Relaxed structures: GaAl4N5

The amount of O in GaAl4N5 was varied, by putting it in place of one N atom (site 2 of 5) in cells of 40 and 10 atoms. In each cell the atoms and the lattice relaxed.

O substituting for N (site 2 of 5) in GaAl4N5 (R3m), 5% O, relaxed in PBE (VASP):
{"group": "R3m", "cell": {"a": 6.271, "c": 38.395}, "sites": [["Al", "3a", 0, 0, 0.1977], ["Al", "3a", 0, 0, 0.401], ["Al", "3a", 0, 0, 0.5991], ["Al", "3a", 0, 0, 0.8002], ["Al", "9b", 0.0001, 0.5001, 0.401], ["Al", "9b", 0.0002, 0.5001, 0.8002], ["Al", "9b", 0.011, 0.5055, 0.5995], ["Al", "9b", 0.1669, 0.3338, 0.5327], ["Ga", "3a", 0, 0, 0.0003], ["Ga", "9b", 0.167, 0.3341, 0.3337], ["N", "3a", 0, 0, 0.0517], ["N", "3a", 0, 0, 0.4508], ["N", "3a", 0, 0, 0.6483], ["N", "3a", 0, 0, 0.85], ["N", "9b", 0, 0.5, 0.4507], ["N", "9b", 0.0002, 0.5001, 0.0516], ["N", "9b", 0.0003, 0.5001, 0.8503], ["N", "9b", 0.0007, 0.5004, 0.2493], ["N", "9b", 0.1675, 0.335, 0.9815], ["O", "3a", 0, 0, 0.2493]]}

O substituting for N (site 2 of 5) in GaAl4N5 (R3m), 20% O, spin-polarized, relaxed in PBE (VASP):
10
Lattice="-3.1541 0 0 1.577 -2.7315 0 1.577 0.9105 12.8431" pbc="T T T"
Ga 0 0 0.027
N 0 0 2.001
Al -1.577 -0.91 2.607
N -1.577 -0.91 4.52
Al 0 -1.821 5.128
N 0 -1.821 7.061
Al 0 0 7.629
O 0 0 9.587
Al 1.577 -0.91 10.288
N 1.577 -0.91 12.157
